Relaxed structures: Ti2CuAl

In Ti2CuAl, every Cu atom was replaced by Ru, Ag or Pt. Each began in the structure of Ti2CuAl, and the atoms and the lattice relaxed within its symmetry.

Ti2CuAl (P3m1), relaxed in r2SCAN (our DFT code):
{"group": "P3m1", "cell": {"a": 2.857, "c": 8.73}, "sites": [["Al", "1b", "1/3", "2/3", 0.1405], ["Cu", "1c", "2/3", "1/3", 0.3663], ["Ti", "1b", "1/3", "2/3", 0.6179], ["Ti", "1c", "2/3", "1/3", 0.8752]]}

Ti2CuAl (P3m1), relaxed in PBE+rVV10L (VASP):
{"group": "P3m1", "cell": {"a": 2.862, "c": 8.764}, "sites": [["Al", "1b", "1/3", "2/3", 0.1392], ["Cu", "1c", "2/3", "1/3", 0.367], ["Ti", "1b", "1/3", "2/3", 0.6188], ["Ti", "1c", "2/3", "1/3", 0.8751]]}

Ti2CuAl (P3m1), relaxed in r2SCAN+SOC (our DFT code):
{"group": "P3m1", "cell": {"a": 2.857, "c": 8.731}, "sites": [["Al", "1b", "1/3", "2/3", 0.1406], ["Cu", "1c", "2/3", "1/3", 0.3663], ["Ti", "1b", "1/3", "2/3", 0.6178], ["Ti", "1c", "2/3", "1/3", 0.8753]]}

Ti2RuAl (P3m1), relaxed in PBEsol (our DFT code):
{"group": "P3m1", "cell": {"a": 2.908, "c": 8.417}, "sites": [["Al", "1b", "1/3", "2/3", 0.1432], ["Ru", "1c", "2/3", "1/3", 0.3786], ["Ti", "1b", "1/3", "2/3", 0.6056], ["Ti", "1c", "2/3", "1/3", 0.8725]]}

Ti2RuAl (P3m1), relaxed in PBE+rVV10L (VASP):
{"group": "P3m1", "cell": {"a": 2.932, "c": 8.478}, "sites": [["Al", "1b", "1/3", "2/3", 0.143], ["Ru", "1c", "2/3", "1/3", 0.3779], ["Ti", "1b", "1/3", "2/3", 0.6059], ["Ti", "1c", "2/3", "1/3", 0.8732]]}

Ti2RuAl (P3m1), relaxed in r2SCAN+SOC (our DFT code):
{"group": "P3m1", "cell": {"a": 2.933, "c": 8.447}, "sites": [["Al", "1b", "1/3", "2/3", 0.1441], ["Ru", "1c", "2/3", "1/3", 0.3783], ["Ti", "1b", "1/3", "2/3", 0.604], ["Ti", "1c", "2/3", "1/3", 0.8737]]}

Ti2AgAl (P3m1), relaxed in PBEsol (our DFT code):
{"group": "P3m1", "cell": {"a": 2.895, "c": 9.035}, "sites": [["Ag", "1c", "2/3", "1/3", 0.3676], ["Al", "1b", "1/3", "2/3", 0.1258], ["Ti", "1b", "1/3", "2/3", 0.6317], ["Ti", "1c", "2/3", "1/3", 0.8748]]}

Ti2AgAl (P3m1), relaxed in PBE+rVV10L (VASP):
{"group": "P3m1", "cell": {"a": 2.922, "c": 9.119}, "sites": [["Ag", "1c", "2/3", "1/3", 0.3676], ["Al", "1b", "1/3", "2/3", 0.1249], ["Ti", "1b", "1/3", "2/3", 0.6324], ["Ti", "1c", "2/3", "1/3", 0.8751]]}

Ti2AgAl (P3m1), relaxed in r2SCAN+SOC (our DFT code):
{"group": "P3m1", "cell": {"a": 2.917, "c": 9.107}, "sites": [["Ag", "1c", "2/3", "1/3", 0.3671], ["Al", "1b", "1/3", "2/3", 0.1255], ["Ti", "1b", "1/3", "2/3", 0.6323], ["Ti", "1c", "2/3", "1/3", 0.8752]]}

Ti2PtAl (P3m1), relaxed in PBEsol (our DFT code):
{"group": "P3m1", "cell": {"a": 2.891, "c": 8.692}, "sites": [["Al", "1b", "1/3", "2/3", 0.1367], ["Pt", "1c", "2/3", "1/3", 0.3694], ["Ti", "1b", "1/3", "2/3", 0.6198], ["Ti", "1c", "2/3", "1/3", 0.8741]]}

Ti2PtAl (P3m1), relaxed in PBE+rVV10L (VASP):
{"group": "P3m1", "cell": {"a": 2.916, "c": 8.75}, "sites": [["Al", "1b", "1/3", "2/3", 0.1366], ["Pt", "1c", "2/3", "1/3", 0.3689], ["Ti", "1b", "1/3", "2/3", 0.62], ["Ti", "1c", "2/3", "1/3", 0.8745]]}

Ti2PtAl (P3m1), relaxed in r2SCAN+SOC (our DFT code):
{"group": "P3m1", "cell": {"a": 2.913, "c": 8.721}, "sites": [["Al", "1b", "1/3", "2/3", 0.1379], ["Pt", "1c", "2/3", "1/3", 0.3684], ["Ti", "1b", "1/3", "2/3", 0.6189], ["Ti", "1c", "2/3", "1/3", 0.8748]]}

Ti2PtAl (P3m1), held on the lattice of Ti2CuAl, relaxed in r2SCAN (our DFT code):
{"group": "P3m1", "cell": {"a": 2.856, "c": 8.732}, "sites": [["Al", "1b", "1/3", "2/3", 0.1362], ["Pt", "1c", "2/3", "1/3", 0.3686], ["Ti", "1b", "1/3", "2/3", 0.62], ["Ti", "1c", "2/3", "1/3", 0.8752]]}

Ti2PtAl (P3m1), held on the lattice of Ti2CuAl, relaxed in PBEsol (our DFT code):
{"group": "P3m1", "cell": {"a": 2.835, "c": 8.687}, "sites": [["Al", "1b", "1/3", "2/3", 0.135], ["Pt", "1c", "2/3", "1/3", 0.3695], ["Ti", "1b", "1/3", "2/3", 0.6208], ["Ti", "1c", "2/3", "1/3", 0.8747]]}

Ti2PtAl (P3m1), held on the lattice of Ti2CuAl, relaxed in PBE+rVV10L (VASP):
{"group": "P3m1", "cell": {"a": 2.862, "c": 8.766}, "sites": [["Al", "1b", "1/3", "2/3", 0.1351], ["Pt", "1c", "2/3", "1/3", 0.3691], ["Ti", "1b", "1/3", "2/3", 0.6208], ["Ti", "1c", "2/3", "1/3", 0.875]]}

Ti2PtAl (P3m1), held on the lattice of Ti2CuAl, relaxed in r2SCAN+SOC (our DFT code):
{"group": "P3m1", "cell": {"a": 2.857, "c": 8.731}, "sites": [["Al", "1b", "1/3", "2/3", 0.1363], ["Pt", "1c", "2/3", "1/3", 0.3685], ["Ti", "1b", "1/3", "2/3", 0.6199], ["Ti", "1c", "2/3", "1/3", 0.8753]]}
